Relaxed structures: LuScCu2O2Se2

One point defect at a time was put into LuScCu2O2Se2: Cu vacancy; Lu vacancy; H interstitial. The perfect cell has 32 atoms. Its lattice was held, and the atoms relaxed.

LuScCu2O2Se2 (P4mm), relaxed in PBEsol:
{"group": "P4mm", "cell": {"a": 3.716, "c": 8.598}, "sites": [["Cu", "2c", 0, 0.5, 0.3784], ["Lu", "1b", 0.5, 0.5, 0.0028], ["O", "2c", 0, 0.5, 0.8698], ["Sc", "1a", 0, 0, 0.7593], ["Se", "1a", 0, 0, 0.1843], ["Se", "1b", 0.5, 0.5, 0.567]]}

A neutral Cu vacancy in LuScCu2O2Se2 (P4mm), 32-atom cell, relaxed in PBEsol:
{"group": "Imm2", "cell": {"a": 7.432, "b": 7.432, "c": 17.195}, "sites": [["Cu", "2a", 0, 0, 0.3086], ["Cu", "2a", 0, 0, 0.8146], ["Cu", "2b", 0, 0.5, 0.8123], ["Cu", "8e", 0.2432, 0.2557, 0.3108], ["Lu", "4d", 0, 0.2461, 0.9959], ["Lu", "4d", 0, 0.2528, 0.5007], ["O", "2a", 0, 0, 0.0631], ["O", "2a", 0, 0, 0.5662], ["O", "2b", 0, 0.5, 0.0612], ["O", "2b", 0, 0.5, 0.5687], ["O", "8e", 0.2481, 0.2495, 0.0649], ["Sc", "4c", 0.2426, 0, 0.121], ["Sc", "4c", 0.2448, 0.5, 0.1188], ["Se", "4c", 0.2424, 0.5, 0.4056], ["Se", "4c", 0.2477, 0, 0.4057], ["Se", "4d", 0, 0.2491, 0.7207], ["Se", "4d", 0, 0.2542, 0.2174]]}

A neutral Lu vacancy in LuScCu2O2Se2 (P4mm), 32-atom cell, relaxed in PBEsol:
{"group": "I4mm", "cell": {"a": 7.432, "c": 17.195}, "sites": [["Cu", "8d", 0, 0.2477, 0.8147], ["Cu", "8d", 0, 0.2505, 0.3129], ["Lu", "2a", 0, 0, 0.9968], ["Lu", "4b", 0, 0.5, 0.0007], ["O", "8d", 0, 0.2457, 0.0611], ["O", "8d", 0, 0.2638, 0.5688], ["Sc", "8c", 0.2432, 0.2432, 0.6112], ["Se", "2a", 0, 0, 0.2217], ["Se", "2a", 0, 0, 0.7206], ["Se", "4b", 0, 0.5, 0.2235], ["Se", "8c", 0.2473, 0.2473, 0.4048]]}

A neutral H interstitial in LuScCu2O2Se2 (P4mm), 32-atom cell, relaxed in PBEsol:
33
Lattice="0 -7.432 0 -7.432 0 0 3.716 -3.716 -8.5976" pbc="T T T"
Lu -3.723 -7.43 -8.515
Lu -0.007 -7.433 -8.517
Lu -3.719 -3.726 -8.512
Lu -0.011 -3.724 -8.517
Se 1.857 -9.311 -6.953
Se -1.824 -5.607 -7.004
Se 1.816 -5.511 -6.959
Se -1.95 -9.256 -6.94
Cu -3.753 -5.544 -5.453
Cu -1.874 -3.7 -5.436
Cu -0.065 -9.259 -5.344
Cu -1.875 -7.414 -5.287
Cu 1.841 -7.391 -5.336
Cu 0.027 -5.537 -5.282
Cu -3.782 -9.263 -4.978
Cu 1.842 -3.565 -4.955
H -5.273 -2.077 -4.178
Se 0.005 -7.433 -3.682
Se -3.678 -7.268 -3.667
Se -3.522 -3.928 -3.659
Se -0.148 -3.743 -3.662
Sc -5.577 -5.582 -1.998
Sc -1.854 -5.59 -1.961
Sc -5.587 -1.858 -2.025
Sc -1.86 -1.866 -2.003
O -5.581 -7.435 -1.062
O -1.862 -7.449 -1.051
O -5.58 -3.722 -1.088
O -3.72 -1.863 -1.097
O -0.009 -1.862 -1.063
O -3.73 -5.581 -1.026
O 0.006 -5.58 -1.046
O -1.862 -3.716 -1.033
